Crystal record: CsTlI2 (P4/mmm)

This crystal was modelled from KTlI2 (P4/mmm; itself made from TlBr by substitution) by replacing K by Cs.

Method
VASP relaxed the cell in PBE, with PBE PAW potentials (I, Cs_sv, Tl_d), a 450 eV cutoff, Gaussian smearing of 0.02 eV. That geometry also served for G0W0@PBE (ABINIT). A copy was also relaxed with the machine-learned potential MACE-MPA-0.

Computing times, on virtual CPUs of a shared server
Method | k-points | One run
PBE (VASP) | 7×7×4 | not given
HSE06@PBE (GPAW) | 4×4×2 | 77 s on 2 CPUs
G0W0@PBE (ABINIT) | 3×3×2 | not given
MACE-MPA-0 | n/a | under 1 s on 1 CPU
One run is the wall time to compute the 4-atom cell from scratch, at fixed geometry with those k-points, plus any analysis of its bands, orbitals and charges, which differs between methods.

A machine-learned potential finds that this structure, once disturbed, distorts and gains at least 15 meV per atom. The G0W0@PBE k-mesh misses a band edge, which was reached by a step of 0.11 eV along the PBE bands. Spin-orbit coupling is left out of the properties listed below, though the crystal holds I and Tl. The formation energy's elemental references include the I2 molecule.

Properties
Property | Method and value
Band gap (eV) | PBE gives 2.74, G0W0@PBE gives 4.07
Formation energy (eV/atom) | PBE gives −1.164, MACE-MPA-0 gives −1.193
Volume per atom (Å³) | PBE gives 44.78, MACE-MPA-0 gives 44.55
Bulk modulus (GPa) | PBE gives 13, MACE-MPA-0 gives 12
Long-wavelength refractive index | PBE gives 2.11
Shear modulus (GPa) | PBE gives 5, MACE-MPA-0 gives 6

In PBE the gap is indirect; the valence edge is mainly I p; the conduction edge is mainly Tl p.

Stability
At 0 K, PBE finds a vibration that is very soft or unstable.

Structure
The crystal is tetragonal (P4/mmm). Its primitive cell in POSCAR format:
CsTlI2
1.0
4.4686 0 0
0 4.4686 0
0 0 8.9708
Cs I Tl
1 2 1
Direct
0 0 0.5
0.5 0.5 0.2327
0.5 0.5 0.7673
0 0 0

Cs has 8 I at 3.97 Å; Tl has 8 I at 3.79 Å.